Magnetic moments of K3CoGe4 (Pmmn)

The starting structure is that of K3AuGe4 (Pmmn), with Au replaced by Co.

Method
VASP relaxed the atoms and the lattice in PBE, with PBE PAW potentials (K_sv, Co, Ge_d), a 520 eV cutoff, Gaussian smearing of 0.1 eV and 4×2×5 k-points along the computed cell's own vectors. The spins are collinear and spin–orbit coupling is left out, so no moment has an orbital part. An atom's moment is the part within a sphere round it, so the atoms' moments needn't add up to the cell's. In a test, such moments on V to Ni lay typically 0.2 to 0.4 μB from measured ordered moments. In a test, a search of spin orders like the one below ended with antiparallel spins for three in four known antiferromagnets, and with parallel ones for seven in eight ferromagnets.

Computing times, on virtual CPUs of a shared server
Method | k-points | Work | Runs | Total CPU time
PBE (VASP) | 4×2×5 | 1 cell of 16 atoms, relaxed | 5 | 4.7 h
A total includes any relaxation, mostly from another method's geometry, and further runs for band edges, spin states, other properties or references, whose cells and meshes can differ.

The PBE formation energy is against the pure elements, each relaxed by the same method, and has no fitted corrections. In a test on known compounds, such values lay typically 0.05 eV per atom from measured enthalpies, and over 0.18 in one case of ten. It doesn't show whether the crystal is stable against other compounds.

Structure
The crystal is orthorhombic (Pmmn). Its 16-atom cell in JSON:
{"lattice_angstrom": [[6.8374, 0.0, 0.0], [0.0, 12.6475, 0.0], [0.0, 0.0, 5.5167]], "species": ["K", "K", "K", "K", "K", "K", "Co", "Co", "Ge", "Ge", "Ge", "Ge", "Ge", "Ge", "Ge", "Ge"], "fractional": [[0.5, 0.5, 0.454], [0.0, 0.0, 0.546], [0.0, 0.2341, 0.1521], [0.0, 0.7659, 0.1521], [0.5, 0.2659, 0.8479], [0.5, 0.7341, 0.8479], [0.5, 0.0, 0.6972], [0.0, 0.5, 0.3028], [0.2068, 0.5, 0.9639], [0.0, 0.6101, 0.6457], [0.5, 0.1101, 0.3543], [0.5, 0.8899, 0.3543], [0.7068, 0.0, 0.0361], [0.2932, 0.0, 0.0361], [0.0, 0.3899, 0.6457], [0.7932, 0.5, 0.9639]]}

Spin moments in μB, in the same order of atoms:
PBE: 0.00 0.00 0.00 0.00 0.00 0.00 0.60 0.60 0.00 0.00 0.00 0.00 0.00 0.00 0.00 0.00

Results
Net spin moment of the 16-atom cell: PBE gives 1.21 μB
Formation energy: PBE gives −0.065 eV/atom
Volume: PBE gives 29.82 Å³ per atom

In PBE the state given has parallel spins, and no gap or one of under 0.1 eV. Its spins started with sizes of 2.5 μB on Co. The crystal was first relaxed from a start with parallel spins, and one other pattern of signs was then tried at that geometry. The first state is the one given. The other had antiparallel spins that cancel, and lay within 1 meV per atom of Co of it, above or below. So small a difference leaves the true order open. The relaxation kept the symmetry of the atoms and their starting spins. Any distortions of under 0.02 Å were then averaged out.